Crystal record: CoPtIr2Si5 (P3m1)

CoPtIr2Si5 was modelled from CoPtNi2Si5 (P3m1; itself made from NiSi2 by substitution) by replacing Ni by Ir.

How was it computed?
Structure relaxed by r2SCAN in our DFT code. Also run on that structure: the hybrid HSE06 (our DFT code). Relaxed separately: PBEsol (our DFT code).

Computing times, on virtual CPUs of a shared AMD EPYC server
Method | k-points | One run
r2SCAN (our DFT code) | 10×10×4 | 86 s on 1 CPU
r2SCAN (VASP) | 10×10×4 | not given
PBEsol (our DFT code) | 10×10×4 | 50 s on 1 CPU
OFR2 (VASP) | 10×10×4 | not given
r2SCAN+rVV10 (our DFT code) | 10×10×4 | 2.4 min on 2 CPUs
HSE06 (our DFT code) | 10×10×4 | 2.3 min on 8 CPUs
HSEsol (our DFT code) | 10×10×4 | 70 s on 8 CPUs
RPA@r2SCAN (VASP) | n/a | not given
One run is the wall time to compute the 9-atom cell from scratch, at fixed geometry with those k-points, plus any analysis of its bands, orbitals and charges, which differs between methods. The RPA's time for a cell covers about twenty starts of its program, on the primitive cell and several k-meshes, which count as one run.

A machine-learned potential finds that this structure, once disturbed, distorts and gains at least 27 meV per atom. The properties listed below are for a state with no moment on Co. HSE06 tends to make a metal's bands too wide and its moments too large, so a GGA is often nearer to measurement. The density of states is a broadened average over interpolated bands, and can be 20% or more from the value at the Fermi level itself.

Where are the atoms?
The crystal is trigonal (P3m1). Its primitive cell in JSON:
{"lattice_angstrom": [[3.8508, 0.0, 0.0], [-1.9254, 3.3348, 0.0], [0.0, 0.0, 10.3521]], "species": ["Si", "Si", "Si", "Si", "Si", "Co", "Ir", "Ir", "Pt"], "fractional": [[0.6667, 0.3333, 0.1191], [0.3333, 0.6667, 0.4117], [0.6667, 0.3333, 0.5672], [0.0, 0.0, 0.7554], [0.3333, 0.6667, 0.899], [0.6667, 0.3333, 0.3568], [0.0, 0.0, 0.9862], [0.3333, 0.6667, 0.6599], [0.0, 0.0, 0.2448]]}

What is known of its stability?
At 0 K, the machine-learned potential PET-OMat-S finds it unstable, with imaginary vibration in a supercell of 36 atoms (down to 26i cm⁻¹). The RPA's numerical error is about 5 meV per atom in a crystal with a clear gap and 15 in one without, or at times three times that, so it doesn't resolve smaller differences. Its formation energies count from magnetic elements whose own energies can be 0.1 to 0.2 eV per atom off. In RPA@r2SCAN (VASP), at the r2SCAN geometry, this crystal's formation energy from the elements is −0.322 eV/atom.

What does the calculation predict?
Property | Method and value
Formation energy (eV/atom) | r2SCAN gives −0.423, PBEsol gives −0.481
Volume per atom (Å³) | r2SCAN gives 14.77, PBEsol gives 14.69
Density of states at E_F (states/eV per atom) | r2SCAN gives 0.40, HSE06 gives 0.30, PBEsol gives 0.44

It has no band gap in r2SCAN. It has none in HSE06 or HSEsol either.